Tetragonal V10RuPd4 from first principles

The starting structure is that of Mo2Ru (P42/mnm), with Mo replaced by V, and the Ru on one of its sites replaced by Pd.

VASP relaxed the atoms and the lattice in PBE, with PBE PAW potentials (V_pv, Ru_pv, Pd), a 520 eV cutoff, Gaussian smearing of 0.1 eV and 3×3×6 k-points along the computed cell's own vectors. The spins are collinear and spin–orbit coupling is left out, so no moment has an orbital part. An atom's moment is the part within a sphere round it, so the atoms' moments needn't add up to the cell's.

Computing times, on virtual CPUs of a shared Intel Xeon server
Method | k-points | Work | Runs | Total CPU time
PBE (VASP) | 3×3×6 | 1 cell of 30 atoms, relaxed | 2 | 3.1 h
A total includes any relaxation, mostly from another method's geometry, and further runs for band edges, spin states, other properties or references, whose cells and meshes can differ.

The PBE formation energy is against the pure elements, each relaxed by the same method, and has no fitted corrections. In a test on known compounds, such values lay typically 0.05 eV per atom from measured enthalpies, and over 0.18 in one case of ten. It doesn't show whether the crystal is stable against other compounds.

The crystal is tetragonal, P42/mnm (No. 136), with a = 9.414 Å, c = 4.770 Å. These and the sites are of the conventional cell, and the computed one has 30 atoms.

Element | Site | Position | Spin moment in PBE (μB)
V | 4f | 0.3936, 0.3936, 0 | 0.00
V | 8i | 0.1224, 0.4605, 0 | 0.00
V | 8j | 0.1730, 0.1730, 0.2586 | 0.00
Ru | 2a | 0, 0, 0 | 0.00
Pd | 8i | 0.0722, 0.7319, 0 | 0.00

Net spin moment of the 30-atom cell: PBE gives 0.00 μB
Formation energy: PBE gives −0.111 eV/atom
Volume: PBE gives 14.09 Å³ per atom

In PBE the state given has no atom with a moment of 0.1 μB or more, and no gap or one of under 0.1 eV. Its spins started with sizes of 2.5 μB on V. The crystal was relaxed from a start with parallel spins. No antiparallel start was tried, and one might keep its moments. The relaxation kept the symmetry of the atoms and their starting spins. Any distortions of under 0.02 Å were then averaged out.